Computed properties of CoCuInSb (Pmn21)

The starting structure is that of PtSi (Pnma), with Si replaced by equal parts of In and Sb and Pt replaced by equal parts of Co and Cu in one ordered arrangement.

Method
The DFT code relaxed the cell in PBE, with the DFT code's soft PAW datasets, plane waves to 420 eV, Gaussian smearing of 0.1 eV. A copy was also relaxed with the machine-learned potential SevenNet-l3i5 and r2SCAN.

Computing times, on virtual CPUs of a shared Intel Xeon (Granite Rapids) server
Method | k-points | One run
PBE | 9×7×5 | 36 s on 6 CPUs
r2SCAN | 9×7×5 | 43 s on 6 CPUs
SevenNet-l3i5 | n/a | under 1 s on 1 CPU
One run is the wall time to compute the 8-atom cell from scratch, at fixed geometry with those k-points, plus any analysis of its bands, orbitals and charges, which differs between methods.

The density of states is a broadened average over interpolated bands, and can be 20% or more from the value at the Fermi level itself. The properties listed below are for a state with no moment on Co. The k-mesh alone can make changes of about 3% in the density of states, so its trend here is hardly resolved.

Structure
{"space_group": "Pmn21 (No. 31)", "abc_angstrom": [3.988, 5.101, 7.127], "angles": [90, 90, 90], "sites": [["Co", "2a", 0, 0.2735, 0.7482], ["Cu", "2a", 0, 0.7642, 0.7518], ["In", "2a", 0, 0.9876, 0.4207], ["Sb", "2a", 0, 0.5114, 0.0794]]}

Properties
Property | Method and value
Formation energy (eV/atom) | PBE gives 0.019, SevenNet-l3i5 gives −0.006, r2SCAN gives 0.050
Bulk modulus (GPa) | SevenNet-l3i5 gives 96
Density of states within 0.4 eV of E_F (states/eV per atom) | PBE gives 0.62, r2SCAN gives 0.54

Stability
At 0 K, SevenNet-l3i5 finds no imaginary vibration in a supercell of 32 atoms.